Relaxed structures: Zr2NbBi

Films of Zr2NbBi with (110) faces were cut to different thicknesses. Each has the bulk's composition, and bare surfaces. The in-plane lattice was held at the bulk's, and all atoms relaxed.

Zr2NbBi (P4/mmm), relaxed in PBEsol:
{"group": "P4/mmm", "cell": {"a": 3.662, "c": 6.334}, "sites": [["Bi", "1d", 0.5, 0.5, 0.5], ["Nb", "1c", 0.5, 0.5, 0], ["Zr", "2g", 0, 0, 0.2397]]}

The (110) surface of Zr2NbBi (P4/mmm), 7.8 Å film, relaxed in r2SCAN:
12
Lattice="6.404 0 0 0 5.2365 0 0 0 18.1791" pbc="T T F"
Bi 3.202 0 6.034
Zr 1.502 2.618 6.608
Zr 4.902 2.618 6.608
Nb 0 0 6.672
Zr 1.576 0 9.09
Zr 4.828 0 9.09
Nb 0 2.618 9.09
Bi 3.202 2.618 9.09
Nb 0 0 11.507
Zr 1.502 2.618 11.571
Zr 4.902 2.618 11.571
Bi 3.202 0 12.145

The (110) surface of Zr2NbBi (P4/mmm), 7.8 Å film, relaxed in PBEsol:
12
Lattice="6.3337 0 0 0 5.1786 0 0 0 18.1791" pbc="T T F"
Bi 3.167 0 6.073
Zr 1.489 2.589 6.634
Zr 4.844 2.589 6.634
Nb 0 0 6.717
Zr 1.56 0 9.09
Zr 4.774 0 9.09
Nb 0 2.589 9.09
Bi 3.167 2.589 9.09
Nb 0 0 11.462
Zr 1.489 2.589 11.545
Zr 4.844 2.589 11.545
Bi 3.167 0 12.106

The (110) surface of Zr2NbBi (P4/mmm), 10.4 Å film, relaxed in r2SCAN:
16
Lattice="6.404 0 0 0 5.2365 0 0 0 20.7686" pbc="T T F"
Bi 3.202 0 6.009
Zr 1.504 2.618 6.607
Zr 4.9 2.618 6.607
Nb 0 0 6.651
Zr 1.562 0 9.03
Zr 4.842 0 9.03
Nb 0 2.618 9.12
Bi 3.202 2.618 9.098
Nb 0 0 11.649
Bi 3.202 0 11.671
Zr 1.562 2.618 11.739
Zr 4.842 2.618 11.739
Nb 0 2.618 14.117
Zr 1.504 0 14.162
Zr 4.9 0 14.162
Bi 3.202 2.618 14.76

The (110) surface of Zr2NbBi (P4/mmm), 10.4 Å film, relaxed in PBEsol:
16
Lattice="6.3337 0 0 0 5.1786 0 0 0 20.7686" pbc="T T F"
Bi 3.167 0 6.062
Nb 0 0 6.692
Zr 1.489 2.589 6.65
Zr 4.845 2.589 6.65
Zr 1.542 0 9.041
Zr 4.792 0 9.041
Nb 0 2.589 9.137
Bi 3.167 2.589 9.117
Nb 0 0 11.632
Bi 3.167 0 11.651
Zr 1.542 2.589 11.728
Zr 4.792 2.589 11.728
Zr 1.489 0 14.118
Zr 4.845 0 14.118
Nb 0 2.589 14.076
Bi 3.167 2.589 14.707

The (110) surface of Zr2NbBi (P4/mmm), 12.9 Å film, relaxed in r2SCAN:
20
Lattice="6.404 0 0 0 5.2365 0 0 0 23.3582" pbc="T T F"
Bi 3.202 0 5.999
Nb 0 0 6.643
Zr 1.503 2.618 6.585
Zr 4.901 2.618 6.585
Zr 1.561 0 9.025
Zr 4.843 0 9.025
Nb 0 2.618 9.09
Bi 3.202 2.618 9.072
Nb 0 0 11.679
Bi 3.202 0 11.679
Zr 1.545 2.618 11.679
Zr 4.859 2.618 11.679
Zr 1.561 0 14.333
Zr 4.843 0 14.333
Nb 0 2.618 14.268
Bi 3.202 2.618 14.286
Nb 0 0 16.715
Zr 1.503 2.618 16.773
Zr 4.901 2.618 16.773
Bi 3.202 0 17.359

The (110) surface of Zr2NbBi (P4/mmm), 12.9 Å film, relaxed in PBEsol:
20
Lattice="6.3337 0 0 0 5.1786 0 0 0 23.3582" pbc="T T F"
Bi 3.167 0 6.067
Zr 1.489 2.589 6.641
Zr 4.845 2.589 6.641
Nb 0 0 6.7
Zr 1.542 0 9.052
Zr 4.792 0 9.052
Nb 0 2.589 9.119
Bi 3.167 2.589 9.103
Nb 0 0 11.679
Bi 3.167 0 11.679
Zr 1.52 2.589 11.679
Zr 4.814 2.589 11.679
Nb 0 2.589 14.239
Zr 1.542 0 14.307
Zr 4.792 0 14.307
Bi 3.167 2.589 14.255
Nb 0 0 16.658
Zr 1.489 2.589 16.717
Zr 4.845 2.589 16.717
Bi 3.167 0 17.291

The (110) surface of Zr2NbBi (P4/mmm), 15.5 Å film, relaxed in r2SCAN:
24
Lattice="6.404 0 0 0 5.2365 0 0 0 25.9477" pbc="T T F"
Bi 3.202 0 5.981
Nb 0 0 6.632
Zr 1.502 2.618 6.576
Zr 4.902 2.618 6.576
Zr 1.567 0 9.002
Zr 4.837 0 9.002
Nb 0 2.618 9.088
Bi 3.202 2.618 9.066
Bi 3.202 0 11.649
Nb 0 0 11.652
Zr 1.543 2.618 11.677
Zr 4.861 2.618 11.677
Zr 1.543 0 14.271
Zr 4.861 0 14.271
Nb 0 2.618 14.296
Bi 3.202 2.618 14.299
Nb 0 0 16.859
Bi 3.202 0 16.882
Zr 1.567 2.618 16.946
Zr 4.837 2.618 16.946
Nb 0 2.618 19.316
Zr 1.502 0 19.372
Zr 4.902 0 19.372
Bi 3.202 2.618 19.966

The (110) surface of Zr2NbBi (P4/mmm), 15.5 Å film, relaxed in PBEsol:
24
Lattice="6.3337 0 0 0 5.1786 0 0 0 25.9477" pbc="T T F"
Bi 3.167 0 6.062
Zr 1.487 2.589 6.648
Zr 4.847 2.589 6.648
Nb 0 0 6.704
Zr 1.549 0 9.043
Zr 4.785 0 9.043
Nb 0 2.589 9.131
Bi 3.167 2.589 9.111
Nb 0 0 11.663
Bi 3.167 0 11.663
Zr 1.519 2.589 11.691
Zr 4.815 2.589 11.691
Zr 1.519 0 14.256
Zr 4.815 0 14.256
Nb 0 2.589 14.285
Bi 3.167 2.589 14.285
Nb 0 0 16.816
Bi 3.167 0 16.837
Zr 1.549 2.589 16.905
Zr 4.785 2.589 16.905
Nb 0 2.589 19.244
Zr 1.487 0 19.3
Zr 4.847 0 19.3
Bi 3.167 2.589 19.885
